Relaxed structures: Pt2Pd3Cu

In Pt2Pd3Cu, a fraction x of the Cu atoms was replaced by Li. Every composition used one cell of 12 atoms with 2 of these sites, and the atoms and the lattice relaxed.

Pt2Pd3Cu (P4/mmm), relaxed in vdW-DF3-opt1 (Quantum ESPRESSO):
{"group": "P4/mmm", "cell": {"a": 2.762, "c": 11.288}, "sites": [["Cu", "1d", 0.5, 0.5, 0.5], ["Pd", "1a", 0, 0, 0], ["Pd", "2g", 0, 0, 0.3478], ["Pt", "2h", 0.5, 0.5, 0.1728]]}

Pt2Pd3Cu (P4/mmm), relaxed in r2SCAN+SOC (our DFT code):
{"group": "P4/mmm", "cell": {"a": 2.767, "c": 11.33}, "sites": [["Cu", "1d", 0.5, 0.5, 0.5], ["Pd", "1a", 0, 0, 0], ["Pd", "2g", 0, 0, 0.3478], ["Pt", "2h", 0.5, 0.5, 0.1729]]}

Pt2Pd3Cu (P4/mmm), relaxed in vdW-DF2 (SIESTA):
{"group": "P4/mmm", "cell": {"a": 2.884, "c": 11.958}, "sites": [["Cu", "1d", 0.5, 0.5, 0.5], ["Pd", "1a", 0, 0, 0], ["Pd", "2g", 0, 0, 0.3484], ["Pt", "2h", 0.5, 0.5, 0.1732]]}

Pt4Pd6LiCu (I4/mmm), relaxed in PBEsol (our DFT code):
{"group": "I4/mmm", "cell": {"a": 3.891, "c": 22.405}, "sites": [["Cu", "2a", 0, 0, 0], ["Li", "2b", 0, 0, 0.5], ["Pd", "4d", 0, 0.5, 0.25], ["Pd", "8g", 0, 0.5, 0.0758], ["Pt", "4e", 0, 0, 0.1632], ["Pt", "4e", 0, 0, 0.3362]]}

Pt4Pd6LiCu (I4/mmm), relaxed in vdW-DF3-opt1 (Quantum ESPRESSO):
{"group": "I4/mmm", "cell": {"a": 3.906, "c": 22.513}, "sites": [["Cu", "2a", 0, 0, 0], ["Li", "2b", 0, 0, 0.5], ["Pd", "4d", 0, 0.5, 0.25], ["Pd", "8g", 0, 0.5, 0.0752], ["Pt", "4e", 0, 0, 0.1629], ["Pt", "4e", 0, 0, 0.3364]]}

Pt4Pd6LiCu (I4/mmm), relaxed in r2SCAN+SOC (our DFT code):
{"group": "I4/mmm", "cell": {"a": 3.915, "c": 22.586}, "sites": [["Cu", "2a", 0, 0, 0], ["Li", "2b", 0, 0, 0.5], ["Pd", "4d", 0, 0.5, 0.25], ["Pd", "8g", 0, 0.5, 0.0754], ["Pt", "4e", 0, 0, 0.1629], ["Pt", "4e", 0, 0, 0.3364]]}

Pt4Pd6LiCu (I4/mmm), relaxed in HSE06 (our DFT code):
{"group": "I4/mmm", "cell": {"a": 3.883, "c": 22.989}, "sites": [["Cu", "2a", 0, 0, 0], ["Li", "2b", 0, 0, 0.5], ["Pd", "4d", 0, 0.5, 0.25], ["Pd", "8g", 0, 0.5, 0.0763], ["Pt", "4e", 0, 0, 0.1638], ["Pt", "4e", 0, 0, 0.3353]]}

Pt4Pd6LiCu (I4/mmm), relaxed in vdW-DF2 (SIESTA):
{"group": "I4/mmm", "cell": {"a": 4.078, "c": 23.796}, "sites": [["Cu", "2a", 0, 0, 0], ["Li", "2b", 0, 0, 0.5], ["Pd", "4d", 0, 0.5, 0.25], ["Pd", "8g", 0, 0.5, 0.0744], ["Pt", "4e", 0, 0, 0.1625], ["Pt", "4e", 0, 0, 0.3367]]}

Pt2Pd3Li (P4/mmm), relaxed in r2SCAN (our DFT code):
{"group": "P4/mmm", "cell": {"a": 2.762, "c": 11.342}, "sites": [["Li", "1d", 0.5, 0.5, 0.5], ["Pd", "1a", 0, 0, 0], ["Pd", "2g", 0, 0, 0.3498], ["Pt", "2h", 0.5, 0.5, 0.1733]]}

Pt2Pd3Li (P4/mmm), relaxed in PBEsol (our DFT code):
{"group": "P4/mmm", "cell": {"a": 2.753, "c": 11.19}, "sites": [["Li", "1d", 0.5, 0.5, 0.5], ["Pd", "1a", 0, 0, 0], ["Pd", "2g", 0, 0, 0.3486], ["Pt", "2h", 0.5, 0.5, 0.1731]]}

Pt2Pd3Li (P4/mmm), relaxed in r2SCAN+SOC (our DFT code):
{"group": "P4/mmm", "cell": {"a": 2.771, "c": 11.264}, "sites": [["Li", "1d", 0.5, 0.5, 0.5], ["Pd", "1a", 0, 0, 0], ["Pd", "2g", 0, 0, 0.3499], ["Pt", "2h", 0.5, 0.5, 0.1738]]}

Pt2Pd3Li (P4/mmm), relaxed in HSE06 (our DFT code):
{"group": "P4/mmm", "cell": {"a": 2.748, "c": 11.414}, "sites": [["Li", "1d", 0.5, 0.5, 0.5], ["Pd", "1a", 0, 0, 0], ["Pd", "2g", 0, 0, 0.3506], ["Pt", "2h", 0.5, 0.5, 0.1728]]}

Pt2Pd3Li (P4/mmm), relaxed in vdW-DF2 (SIESTA):
{"group": "P4/mmm", "cell": {"a": 2.91, "c": 11.551}, "sites": [["Li", "1d", 0.5, 0.5, 0.5], ["Pd", "1a", 0, 0, 0], ["Pd", "2g", 0, 0, 0.3579], ["Pt", "2h", 0.5, 0.5, 0.1768]]}
